Relaxed structures: Ba3Mg4Zn4

In Ba3Mg4Zn4, one Ba atom in 9 was replaced by K, Sr or La. All runs used one cell of 33 atoms, in which the atoms and the lattice relaxed.

Ba3Mg4Zn4 (I-42m), relaxed in r2SCAN:
{"group": "I-42m", "cell": {"a": 8.632, "c": 8.627}, "sites": [["Ba", "2b", 0, 0, 0.5], ["Ba", "4c", 0, 0.5, 0], ["Mg", "8i", 0.1299, 0.1299, 0.87], ["Zn", "8i", 0.1906, 0.1906, 0.1904]]}

Ba3Mg4Zn4 (I-42m), relaxed in PBEsol:
{"group": "I-42m", "cell": {"a": 8.525, "c": 8.524}, "sites": [["Ba", "2b", 0, 0, 0.5], ["Ba", "4c", 0, 0.5, 0], ["Mg", "8i", 0.1307, 0.1307, 0.8692], ["Zn", "8i", 0.1902, 0.1902, 0.1899]]}

Ba3Mg4Zn4 (I-42m), relaxed in HSE06:
{"group": "I-42m", "cell": {"a": 8.719, "c": 8.71}, "sites": [["Ba", "2b", 0, 0, 0.5], ["Ba", "4c", 0, 0.5, 0], ["Mg", "8i", 0.1291, 0.1291, 0.1293], ["Zn", "8i", 0.1918, 0.1918, 0.8083]]}

Ba3Mg4Zn4 (I-42m), relaxed in HISS:
{"group": "I-42m", "cell": {"a": 8.72, "c": 8.71}, "sites": [["Ba", "2b", 0, 0, 0.5], ["Ba", "4c", 0, 0.5, 0], ["Mg", "8i", 0.1288, 0.1288, 0.8711], ["Zn", "8i", 0.1923, 0.1923, 0.1923]]}

K substituting for Ba in Ba3Mg4Zn4 (I-42m), 1 in 9, relaxed in r2SCAN:
{"group": "I-42m", "cell": {"a": 8.65, "c": 25.853}, "sites": [["Ba", "4c", 0, 0.5, 0], ["Ba", "4e", 0, 0, 0.1665], ["Ba", "8h", 0, 0.5, 0.1674], ["K", "2b", 0, 0, 0.5], ["Mg", "8i", 0.1283, 0.1283, 0.6221], ["Mg", "8i", 0.1291, 0.1291, 0.2896], ["Mg", "8i", 0.1292, 0.1292, 0.9568], ["Zn", "8i", 0.1868, 0.1868, 0.0654], ["Zn", "8i", 0.1891, 0.1891, 0.7305], ["Zn", "8i", 0.1949, 0.1949, 0.3945]]}

K substituting for Ba in Ba3Mg4Zn4 (I-42m), 1 in 9, relaxed in PBEsol:
{"group": "I-42m", "cell": {"a": 8.541, "c": 25.577}, "sites": [["Ba", "4c", 0, 0.5, 0], ["Ba", "4e", 0, 0, 0.1662], ["Ba", "8h", 0, 0.5, 0.1677], ["K", "2b", 0, 0, 0.5], ["Mg", "8i", 0.129, 0.129, 0.6221], ["Mg", "8i", 0.1297, 0.1297, 0.2889], ["Mg", "8i", 0.1304, 0.1304, 0.9567], ["Zn", "8i", 0.1867, 0.1867, 0.0652], ["Zn", "8i", 0.1888, 0.1888, 0.7304], ["Zn", "8i", 0.1953, 0.1953, 0.3936]]}

K substituting for Ba in Ba3Mg4Zn4 (I-42m), 1 in 9, relaxed in HSE06:
{"group": "I-42m", "cell": {"a": 8.74, "c": 26.128}, "sites": [["Ba", "4c", 0, 0.5, 0], ["Ba", "4e", 0, 0, 0.1663], ["Ba", "8h", 0, 0.5, 0.1679], ["K", "2b", 0, 0, 0.5], ["Mg", "8i", 0.1274, 0.1274, 0.6229], ["Mg", "8i", 0.1282, 0.1282, 0.957], ["Mg", "8i", 0.1284, 0.1284, 0.2897], ["Zn", "8i", 0.1877, 0.1877, 0.0661], ["Zn", "8i", 0.1893, 0.1893, 0.7316], ["Zn", "8i", 0.1971, 0.1971, 0.3944]]}

K substituting for Ba in Ba3Mg4Zn4 (I-42m), 1 in 9, relaxed in HISS:
{"group": "I-42m", "cell": {"a": 8.742, "c": 26.126}, "sites": [["Ba", "4c", 0, 0.5, 0], ["Ba", "4e", 0, 0, 0.1663], ["Ba", "8h", 0, 0.5, 0.1679], ["K", "2b", 0, 0, 0.5], ["Mg", "8i", 0.1272, 0.1272, 0.623], ["Mg", "8i", 0.1279, 0.1279, 0.9571], ["Mg", "8i", 0.1281, 0.1281, 0.2898], ["Zn", "8i", 0.1881, 0.1881, 0.0663], ["Zn", "8i", 0.1897, 0.1897, 0.7319], ["Zn", "8i", 0.1976, 0.1976, 0.3946]]}

Sr substituting for Ba in Ba3Mg4Zn4 (I-42m), 1 in 9, relaxed in r2SCAN:
{"group": "I-42m", "cell": {"a": 8.636, "c": 25.665}, "sites": [["Ba", "4c", 0, 0.5, 0], ["Ba", "4e", 0, 0, 0.167], ["Ba", "8h", 0, 0.5, 0.1661], ["Mg", "8i", 0.1287, 0.1287, 0.6215], ["Mg", "8i", 0.13, 0.13, 0.9567], ["Mg", "8i", 0.1301, 0.1301, 0.291], ["Sr", "2b", 0, 0, 0.5], ["Zn", "8i", 0.1881, 0.1881, 0.3994], ["Zn", "8i", 0.1897, 0.1897, 0.0638], ["Zn", "8i", 0.1908, 0.1908, 0.7294]]}

Sr substituting for Ba in Ba3Mg4Zn4 (I-42m), 1 in 9, relaxed in PBEsol:
{"group": "I-42m", "cell": {"a": 8.529, "c": 25.389}, "sites": [["Ba", "4c", 0, 0.5, 0], ["Ba", "4e", 0, 0, 0.167], ["Ba", "8h", 0, 0.5, 0.1661], ["Mg", "8i", 0.1297, 0.1297, 0.6215], ["Mg", "8i", 0.1307, 0.1307, 0.9564], ["Mg", "8i", 0.131, 0.131, 0.2906], ["Sr", "2b", 0, 0, 0.5], ["Zn", "8i", 0.1879, 0.1879, 0.3989], ["Zn", "8i", 0.1894, 0.1894, 0.0636], ["Zn", "8i", 0.1903, 0.1903, 0.7293]]}

Sr substituting for Ba in Ba3Mg4Zn4 (I-42m), 1 in 9, relaxed in HSE06:
{"group": "I-42m", "cell": {"a": 8.725, "c": 25.914}, "sites": [["Ba", "4c", 0, 0.5, 0], ["Ba", "4e", 0, 0, 0.167], ["Ba", "8h", 0, 0.5, 0.1662], ["Mg", "8i", 0.1279, 0.1279, 0.6218], ["Mg", "8i", 0.1293, 0.1293, 0.2911], ["Mg", "8i", 0.1293, 0.1293, 0.9569], ["Sr", "2b", 0, 0, 0.5], ["Zn", "8i", 0.1896, 0.1896, 0.3995], ["Zn", "8i", 0.1908, 0.1908, 0.0644], ["Zn", "8i", 0.1919, 0.1919, 0.7299]]}

Sr substituting for Ba in Ba3Mg4Zn4 (I-42m), 1 in 9, relaxed in HISS:
{"group": "I-42m", "cell": {"a": 8.726, "c": 25.915}, "sites": [["Ba", "4c", 0, 0.5, 0], ["Ba", "4e", 0, 0, 0.1669], ["Ba", "8h", 0, 0.5, 0.1662], ["Mg", "8i", 0.1275, 0.1275, 0.6219], ["Mg", "8i", 0.129, 0.129, 0.2912], ["Mg", "8i", 0.129, 0.129, 0.957], ["Sr", "2b", 0, 0, 0.5], ["Zn", "8i", 0.1901, 0.1901, 0.3996], ["Zn", "8i", 0.1913, 0.1913, 0.0646], ["Zn", "8i", 0.1923, 0.1923, 0.73]]}

La substituting for Ba in Ba3Mg4Zn4 (I-42m), 1 in 9, relaxed in r2SCAN:
{"group": "I-42m", "cell": {"a": 8.616, "c": 25.503}, "sites": [["Ba", "4c", 0, 0.5, 0], ["Ba", "4e", 0, 0, 0.1686], ["Ba", "8h", 0, 0.5, 0.1645], ["La", "2b", 0, 0, 0.5], ["Mg", "8i", 0.1284, 0.1284, 0.6198], ["Mg", "8i", 0.1301, 0.1301, 0.9563], ["Mg", "8i", 0.1317, 0.1317, 0.2927], ["Zn", "8i", 0.1815, 0.1815, 0.4045], ["Zn", "8i", 0.1905, 0.1905, 0.063], ["Zn", "8i", 0.1936, 0.1936, 0.7275]]}

La substituting for Ba in Ba3Mg4Zn4 (I-42m), 1 in 9, relaxed in PBEsol:
{"group": "I-42m", "cell": {"a": 8.514, "c": 25.186}, "sites": [["Ba", "4c", 0, 0.5, 0], ["Ba", "4e", 0, 0, 0.169], ["Ba", "8h", 0, 0.5, 0.1639], ["La", "2b", 0, 0, 0.5], ["Mg", "8i", 0.1293, 0.1293, 0.6197], ["Mg", "8i", 0.1304, 0.1304, 0.9558], ["Mg", "8i", 0.133, 0.133, 0.2928], ["Zn", "8i", 0.1808, 0.1808, 0.4047], ["Zn", "8i", 0.19, 0.19, 0.0629], ["Zn", "8i", 0.1932, 0.1932, 0.7272]]}

La substituting for Ba in Ba3Mg4Zn4 (I-42m), 1 in 9, relaxed in HSE06:
{"group": "I-42m", "cell": {"a": 8.692, "c": 25.769}, "sites": [["Ba", "4c", 0, 0.5, 0], ["Ba", "4e", 0, 0, 0.1688], ["Ba", "8h", 0, 0.5, 0.1642], ["La", "2b", 0, 0, 0.5], ["Mg", "8i", 0.1271, 0.1271, 0.6197], ["Mg", "8i", 0.1294, 0.1294, 0.9564], ["Mg", "8i", 0.1312, 0.1312, 0.2933], ["Zn", "8i", 0.1819, 0.1819, 0.4055], ["Zn", "8i", 0.1923, 0.1923, 0.0632], ["Zn", "8i", 0.1964, 0.1964, 0.727]]}

La substituting for Ba in Ba3Mg4Zn4 (I-42m), 1 in 9, relaxed in HISS:
{"group": "I-42m", "cell": {"a": 8.69, "c": 25.786}, "sites": [["Ba", "4c", 0, 0.5, 0], ["Ba", "4e", 0, 0, 0.1687], ["Ba", "8h", 0, 0.5, 0.1642], ["La", "2b", 0, 0, 0.5], ["Mg", "8i", 0.1268, 0.1268, 0.6199], ["Mg", "8i", 0.1293, 0.1293, 0.9566], ["Mg", "8i", 0.1309, 0.1309, 0.2933], ["Zn", "8i", 0.1824, 0.1824, 0.4054], ["Zn", "8i", 0.1931, 0.1931, 0.0633], ["Zn", "8i", 0.1969, 0.1969, 0.727]]}
